Relaxed structures: ZrTiSi

In ZrTiSi, a fraction x of the Si atoms was replaced by Ge. Every composition used one cell of 12 atoms with 4 of these sites, and the atoms and the lattice relaxed.

ZrTiSi (P4/nmm), relaxed in r2SCAN+D3(BJ):
{"group": "P4/nmm", "origin": 2, "cell": {"a": 3.774, "c": 7.293}, "sites": [["Si", "2c", 0.25, 0.25, 0.2577], ["Ti", "2a", 0.25, 0.75, 0], ["Zr", "2c", 0.25, 0.25, 0.6432]]}

ZrTiSi (P4/nmm), relaxed in HSE06:
{"group": "P4/nmm", "origin": 2, "cell": {"a": 3.797, "c": 7.278}, "sites": [["Si", "2c", 0.25, 0.25, 0.2568], ["Ti", "2a", 0.25, 0.75, 0], ["Zr", "2c", 0.25, 0.25, 0.6446]]}

ZrTiSi (P4/nmm), relaxed in HISS:
{"group": "P4/nmm", "origin": 2, "cell": {"a": 3.798, "c": 7.243}, "sites": [["Si", "2c", 0.25, 0.25, 0.2562], ["Ti", "2a", 0.25, 0.75, 0], ["Zr", "2c", 0.25, 0.25, 0.6454]]}

Zr4Ti4Si3Ge (I4mm), relaxed in PBEsol:
{"group": "I4mm", "cell": {"a": 5.325, "c": 14.623}, "sites": [["Ge", "2a", 0, 0, 0.1203], ["Si", "2a", 0, 0, 0.6209], ["Si", "4b", 0, 0.5, 0.3792], ["Ti", "8c", 0.2488, 0.2488, 0.7508], ["Zr", "2a", 0, 0, 0.4288], ["Zr", "2a", 0, 0, 0.9272], ["Zr", "4b", 0, 0.5, 0.0705]]}

Zr4Ti4Si3Ge (I4mm), relaxed in r2SCAN+D3(BJ):
{"group": "I4mm", "cell": {"a": 5.35, "c": 14.626}, "sites": [["Ge", "2a", 0, 0, 0.1205], ["Si", "2a", 0, 0, 0.6211], ["Si", "4b", 0, 0.5, 0.379], ["Ti", "8c", 0.2488, 0.2488, 0.7509], ["Zr", "2a", 0, 0, 0.4285], ["Zr", "2a", 0, 0, 0.9267], ["Zr", "4b", 0, 0.5, 0.0708]]}

Zr4Ti4Si3Ge (I4mm), relaxed in HISS:
{"group": "I4mm", "cell": {"a": 5.383, "c": 14.526}, "sites": [["Ge", "2a", 0, 0, 0.121], ["Si", "2a", 0, 0, 0.6218], ["Si", "4b", 0, 0.5, 0.3782], ["Ti", "8c", 0.2489, 0.2489, 0.751], ["Zr", "2a", 0, 0, 0.4275], ["Zr", "2a", 0, 0, 0.9253], ["Zr", "4b", 0, 0.5, 0.072]]}

Zr2Ti2SiGe (Imma), relaxed in PBEsol:
{"group": "Imma", "cell": {"a": 5.336, "b": 5.337, "c": 14.66}, "sites": [["Ge", "4e", 0, 0.25, 0.1201], ["Si", "4e", 0, 0.25, 0.6207], ["Ti", "8g", 0.25, 0.0023, 0.75], ["Zr", "4e", 0, 0.25, 0.4296], ["Zr", "4e", 0, 0.25, 0.9278]]}

Zr2Ti2SiGe (Imma), relaxed in r2SCAN+D3(BJ):
{"group": "Imma", "cell": {"a": 5.362, "b": 5.363, "c": 14.667}, "sites": [["Ge", "4e", 0, 0.25, 0.8797], ["Si", "4e", 0, 0.25, 0.379], ["Ti", "8g", 0.25, 0.0024, 0.25], ["Zr", "4e", 0, 0.25, 0.0727], ["Zr", "4e", 0, 0.25, 0.5708]]}

Zr2Ti2SiGe (Imma), relaxed in HSE06:
{"group": "Imma", "cell": {"a": 5.39, "b": 5.396, "c": 14.642}, "sites": [["Ge", "4e", 0, 0.25, 0.8706], ["Si", "4e", 0, 0.25, 0.3714], ["Ti", "8f", 0.2476, 0, 0.5], ["Zr", "4e", 0, 0.25, 0.1786], ["Zr", "4e", 0, 0.25, 0.6765]]}

Zr2Ti2SiGe (Imma), relaxed in HISS:
{"group": "Imma", "cell": {"a": 5.347, "b": 5.435, "c": 14.582}, "sites": [["Ge", "4e", 0, 0.25, 0.371], ["Si", "4e", 0, 0.25, 0.8718], ["Ti", "8f", 0.2474, 0, 0], ["Zr", "4e", 0, 0.25, 0.1762], ["Zr", "4e", 0, 0.25, 0.6784]]}

Zr4Ti4SiGe3 (I4mm), relaxed in PBEsol:
{"group": "I4mm", "cell": {"a": 5.348, "c": 14.7}, "sites": [["Ge", "2a", 0, 0, 0.38], ["Ge", "4b", 0, 0.5, 0.1201], ["Si", "2a", 0, 0, 0.8794], ["Ti", "8c", 0.2488, 0.2488, 0.7509], ["Zr", "2a", 0, 0, 0.0697], ["Zr", "2a", 0, 0, 0.5715], ["Zr", "4b", 0, 0.5, 0.4279]]}

Zr4Ti4SiGe3 (I4mm), relaxed in r2SCAN+D3(BJ):
{"group": "I4mm", "cell": {"a": 5.374, "c": 14.711}, "sites": [["Ge", "2a", 0, 0, 0.3798], ["Ge", "4b", 0, 0.5, 0.1203], ["Si", "2a", 0, 0, 0.8792], ["Ti", "8c", 0.2488, 0.2488, 0.7509], ["Zr", "2a", 0, 0, 0.0699], ["Zr", "2a", 0, 0, 0.5719], ["Zr", "4b", 0, 0.5, 0.4274]]}

Zr4Ti4SiGe3 (I4mm), relaxed in HISS:
{"group": "I4mm", "cell": {"a": 5.405, "c": 14.61}, "sites": [["Ge", "2a", 0, 0, 0.3793], ["Ge", "4b", 0, 0.5, 0.1208], ["Si", "2a", 0, 0, 0.8784], ["Ti", "8c", 0.2488, 0.2488, 0.751], ["Zr", "2a", 0, 0, 0.0709], ["Zr", "2a", 0, 0, 0.5733], ["Zr", "4b", 0, 0.5, 0.4263]]}

ZrTiGe (P4/nmm), relaxed in PBEsol:
{"group": "P4/nmm", "origin": 2, "cell": {"a": 3.789, "c": 7.371}, "sites": [["Ge", "2c", 0.25, 0.25, 0.26], ["Ti", "2a", 0.25, 0.75, 0], ["Zr", "2c", 0.25, 0.25, 0.6427]]}

ZrTiGe (P4/nmm), relaxed in r2SCAN+D3(BJ):
{"group": "P4/nmm", "origin": 2, "cell": {"a": 3.807, "c": 7.38}, "sites": [["Ge", "2c", 0.25, 0.25, 0.2597], ["Ti", "2a", 0.25, 0.75, 0], ["Zr", "2c", 0.25, 0.25, 0.6435]]}
